Computed properties of CsPbBiBr6 (P312)

This crystal was built from CsPbBiCl6 (P312) by replacing Cl by Br.

Structure relaxed by r2SCAN in our DFT code. Also run on that structure: the hybrid HSE06 (our DFT code). Relaxed separately: PBEsol (our DFT code).

Computing times, on virtual CPUs of a shared AMD EPYC server
Method | k-points | One run
r2SCAN (our DFT code) | 4×4×4 | 75 s on 1 CPU
PBEsol (our DFT code) | 4×4×4 | 41 s on 1 CPU
r2SCAN+D3(BJ) (GPAW) | 4×4×4 | not given
TASK (VASP) | 4×4×4 | not given
HSE06 (our DFT code) | 2×2×2 | 34 s on 1 CPU
HISS (our DFT code) | 2×2×2 | 39 s on 1 CPU
One run is the wall time to compute the 9-atom cell from scratch, at fixed geometry with those k-points, plus any analysis of its bands, orbitals and charges, which differs between methods.

Spin-orbit coupling is left out of the properties listed below, though the crystal holds Bi and Pb. The formation energy's elemental references include the Br2 molecule.

Band gap (eV): r2SCAN gives 3.47, HSE06 gives 3.90, PBEsol gives 2.97
Formation energy (eV/atom): r2SCAN gives −1.324, PBEsol gives −1.189
Volume per atom (Å³): r2SCAN gives 44.94, PBEsol gives 43.38
Bulk modulus (GPa): PBEsol gives 9
Harmonic-mean electron mass (m_e): r2SCAN gives 0.722, PBEsol gives 0.635
Mean electronic permittivity: r2SCAN gives 3.30, PBEsol gives 3.59

In r2SCAN the gap is indirect; the valence edge is mainly Br p; the conduction edge is mainly Bi p and Pb p. TASK in the program VASP disagrees on the harmonic-mean electron mass, giving 1.242 m_e. Local-orbital LDA in the program CP2K disagrees on the volume per atom, giving 38.93 Å³.

At 0 K, r2SCAN finds a vibration that is very soft or unstable.

data_CsPbBiBr6
_symmetry_space_group_name_H-M 'P312'
_symmetry_Int_Tables_number 149
_cell_length_a 7.668
_cell_length_b 7.668
_cell_length_c 7.943
_cell_angle_alpha 90
_cell_angle_beta 90
_cell_angle_gamma 120
loop_
_atom_site_label
_atom_site_fract_x
_atom_site_fract_y
_atom_site_fract_z
Br1 0.6351 0.0159 0.2851
Cs1 0 0 0
Pb1 0.3333 0.6667 0.5
Bi1 0.6667 0.3333 0.5